Hf5ZrRuS (P1)

This crystal was derived from Zr6RuO (P-1) by replacing O by S, then replacing 83.3% of the Zr by Hf in an ordered pattern.

How was it computed?
The geometry is from r2SCAN (our DFT code, 500 eV cutoff). Single-point runs followed with the hybrid HSE06 (our DFT code). Values from PBEsol (Quantum ESPRESSO) and the machine-learned potential PET-OMat-S follow a separate relaxation.

Computing times, on virtual CPUs of a shared AMD EPYC server
Method | k-points | One run
r2SCAN (our DFT code) | 8×7×8 | 4.1 min on 6 CPUs
r2SCAN (GPAW) | 8×7×8 | not given
PBEsol (Quantum ESPRESSO) | 8×7×8 | not given
HSE06 (our DFT code) | 7×6×7 | 4.9 min on 12 CPUs
PET-OMat-S | n/a | under 1 s on 1 CPU
One run is the wall time to compute the 8-atom cell from scratch, at fixed geometry with those k-points, plus any analysis of its bands, orbitals and charges, which differs between methods.

The formation energy's elemental references include the S8 molecule. HSE06 tends to make a metal's bands too wide and its moments too large, so a GGA is often nearer to measurement. The density of states is a broadened average over interpolated bands, and can be 20% or more from the value at the Fermi level itself.

What does the calculation predict?
Property | r2SCAN | HSE06 | PBEsol | PET-OMat-S
Formation energy (eV/atom) | −0.465 | n/a | −0.444 | −0.411
Volume per atom (Å³) | 20.35 | n/a | 19.76 | 20.53
Bulk modulus (GPa) | n/a | n/a | n/a | 121
Density of states within 0.4 eV of E_F (states/eV per atom) | 0.59 | 0.44 | 0.67 | n/a

It has no band gap in r2SCAN, and the states at the Fermi level are mainly Hf d. It has none in HSE06 either.

What is known of its stability?
At 0 K, PET-OMat-S finds it unstable, with imaginary vibration in a supercell of 64 atoms (down to 30i cm⁻¹). Its r2SCAN energy of mixing from Zr6RuS and Hf6RuS in the P-1 structure is +9 meV/atom.

Where are the atoms?
The crystal is triclinic (P1). Its primitive cell in POSCAR format:
Hf5ZrRuS
1.0
5.1817 0.0161 -0.04
0.0497 5.8613 -0.0354
2.3566 0.7973 5.3374
S Hf Zr Ru
1 5 1 1
Direct
0.4992 0.5003 0.4996
0.0679 0.6408 0.7758
0.2466 0.1453 0.4962
0.7506 0.8532 0.5083
0.4155 0.726 0.1357
0.5874 0.2779 0.8621
0.9334 0.3594 0.2225
0.9995 0.9971 0.9999